Relaxed structures: Sr2TiPtO6

In Sr2TiPtO6, every Ti atom was replaced by V, Ge or Sn. Each began in the structure of Sr2TiPtO6, and the atoms and the lattice relaxed within its symmetry.

Sr2TiPtO6 (Fm-3m), unstable to distortion according to a learned potential, relaxed in r2SCAN (VASP):
{"group": "Fm-3m", "cell": {"a": 7.875}, "sites": [["O", "24e", 0, 0, 0.2534], ["Pt", "4a", 0, 0, 0], ["Sr", "8c", 0.25, 0.25, 0.25], ["Ti", "4b", 0, 0, 0.5]]}

Sr2TiPtO6 (Fm-3m), unstable to distortion according to a learned potential, relaxed in PBEsol (GPAW):
{"group": "Fm-3m", "cell": {"a": 7.828}, "sites": [["O", "24e", 0, 0, 0.2526], ["Pt", "4a", 0, 0, 0], ["Sr", "8c", 0.25, 0.25, 0.25], ["Ti", "4b", 0, 0, 0.5]]}

Sr2TiPtO6 (Fm-3m), unstable to distortion according to a learned potential, relaxed in rSCAN (GPAW):
{"group": "Fm-3m", "cell": {"a": 7.855}, "sites": [["O", "24e", 0, 0, 0.253], ["Pt", "4a", 0, 0, 0], ["Sr", "8c", 0.25, 0.25, 0.25], ["Ti", "4b", 0, 0, 0.5]]}

Sr2TiPtO6 (Fm-3m), unstable to distortion according to a learned potential, relaxed in optB88-vdW (SIESTA):
{"group": "Fm-3m", "cell": {"a": 7.921}, "sites": [["O", "24e", 0, 0, 0.2537], ["Pt", "4a", 0, 0, 0], ["Sr", "8c", 0.25, 0.25, 0.25], ["Ti", "4b", 0, 0, 0.5]]}

Sr2VPtO6 (Fm-3m), unstable to distortion according to a learned potential, relaxed in PBEsol (GPAW):
{"group": "Fm-3m", "cell": {"a": 7.823}, "sites": [["O", "24e", 0, 0, 0.2588], ["Pt", "4a", 0, 0, 0], ["Sr", "8c", 0.25, 0.25, 0.25], ["V", "4b", 0, 0, 0.5]]}

Sr2VPtO6 (Fm-3m), unstable to distortion according to a learned potential, relaxed in rSCAN (GPAW):
{"group": "Fm-3m", "cell": {"a": 7.848}, "sites": [["O", "24e", 0, 0, 0.2594], ["Pt", "4a", 0, 0, 0], ["Sr", "8c", 0.25, 0.25, 0.25], ["V", "4b", 0, 0, 0.5]]}

Sr2GePtO6 (Fm-3m), unstable to distortion according to a learned potential, relaxed in PBEsol (GPAW):
{"group": "Fm-3m", "cell": {"a": 7.777}, "sites": [["Ge", "4b", 0, 0, 0.5], ["O", "24e", 0, 0, 0.2567], ["Pt", "4a", 0, 0, 0], ["Sr", "8c", 0.25, 0.25, 0.25]]}

Sr2GePtO6 (Fm-3m), unstable to distortion according to a learned potential, relaxed in rSCAN (GPAW):
{"group": "Fm-3m", "cell": {"a": 7.776}, "sites": [["Ge", "4b", 0, 0, 0.5], ["O", "24e", 0, 0, 0.2578], ["Pt", "4a", 0, 0, 0], ["Sr", "8c", 0.25, 0.25, 0.25]]}

Sr2SnPtO6 (Fm-3m), unstable to distortion according to a learned potential, relaxed in PBEsol (GPAW):
{"group": "Fm-3m", "cell": {"a": 7.998}, "sites": [["O", "24e", 0, 0, 0.2482], ["Pt", "4a", 0, 0, 0], ["Sn", "4b", 0, 0, 0.5], ["Sr", "8c", 0.25, 0.25, 0.25]]}

Sr2SnPtO6 (Fm-3m), unstable to distortion according to a learned potential, relaxed in rSCAN (GPAW):
{"group": "Fm-3m", "cell": {"a": 8.005}, "sites": [["O", "24e", 0, 0, 0.2489], ["Pt", "4a", 0, 0, 0], ["Sn", "4b", 0, 0, 0.5], ["Sr", "8c", 0.25, 0.25, 0.25]]}

Sr2SnPtO6 (Fm-3m), unstable to distortion according to a learned potential, relaxed in optB88-vdW (SIESTA):
{"group": "Fm-3m", "cell": {"a": 8.143}, "sites": [["O", "24e", 0, 0, 0.2476], ["Pt", "4a", 0, 0, 0], ["Sn", "4b", 0, 0, 0.5], ["Sr", "8c", 0.25, 0.25, 0.25]]}
